Computed properties of Ta2Ti2WRu3 (P4mm)

Ta2Ti2WRu3 was built from Ti4WRu3 (P4/mmm) by making a 2 + 2 superlattice of Ti and Ta (001) planes.

Our DFT code relaxed the cell in r2SCAN, with our DFT code's soft PAW datasets, plane waves to 500 eV, Gaussian smearing of 0.1 eV. A copy was also relaxed with the hybrid HSE06 (our DFT code), PBEsol (our DFT code) and the hybrid HISS+SOC (our DFT code).

Computing times, on virtual CPUs of a shared AMD EPYC server
Method | k-points | One run
r2SCAN (our DFT code) | 11×11×3 | 54 s on 1 CPU
r2SCAN (VASP) | 11×11×3 | not given
PBEsol (our DFT code) | 11×11×3 | 32 s on 1 CPU
OFR2 (VASP) | 11×11×3 | not given
r2SCAN+SOC (our DFT code) | 11×11×3 | 1.8 min on 1 CPU
HSE06 (our DFT code) | 10×10×3 | 57 s on 6 CPUs
HISS+SOC (our DFT code) | 10×10×3 | 2.8 min on 16 CPUs
One run is the wall time to compute the 8-atom cell from scratch, at fixed geometry with those k-points, plus any analysis of its bands, orbitals and charges, which differs between methods.

HSE06 tends to make a metal's bands too wide and its moments too large, so a GGA is often nearer to measurement. HISS+SOC tends to make a metal's bands too wide and its moments too large, so a GGA is often nearer to measurement. HISS is a doubly range-separated hybrid on PBE, with exact exchange only at middle range. The density of states is a broadened average over interpolated bands, and can be 20% or more from the value at the Fermi level itself.

The crystal is tetragonal (P4mm). Its primitive cell in extended XYZ format, in Å:
8
Lattice="3.1347 0 0 0 3.1347 0 0 0 12.5701" pbc="T T T"
Ta 0 0 1.52
Ta 0 0 4.774
Ti 0 0 10.942
Ti 0 0 7.929
Ru 1.567 1.567 6.319
Ru 1.567 1.567 3.207
Ru 1.567 1.567 9.352
W 1.567 1.567 12.522

At 0 K, PBEsol finds no imaginary vibration at the zone centre.

Property | Method and value
Formation energy (eV/atom) | r2SCAN gives −0.500, HSE06 gives −0.615, PBEsol gives −0.435
Volume per atom (Å³) | r2SCAN gives 15.44, HSE06 gives 15.32, PBEsol gives 15.16, HISS+SOC gives 15.25
Bulk modulus (GPa) | HSE06 gives 248, PBEsol gives 244
Density of states within 0.4 eV of E_F (states/eV per atom) | r2SCAN gives 0.50, HSE06 gives 0.31, PBEsol gives 0.58, HISS+SOC gives 0.25
Shear modulus (GPa) | PBEsol gives 92
Debye temperature from elasticity (K) | PBEsol gives 360

It has no band gap in r2SCAN, and the states at the Fermi level are mainly Ru d, Ta d and W d. It has none in HSE06 or HISS+SOC either. The machine-learned potential PET-MAD-S 1.6 disagrees on the bulk modulus, giving 174 GPa.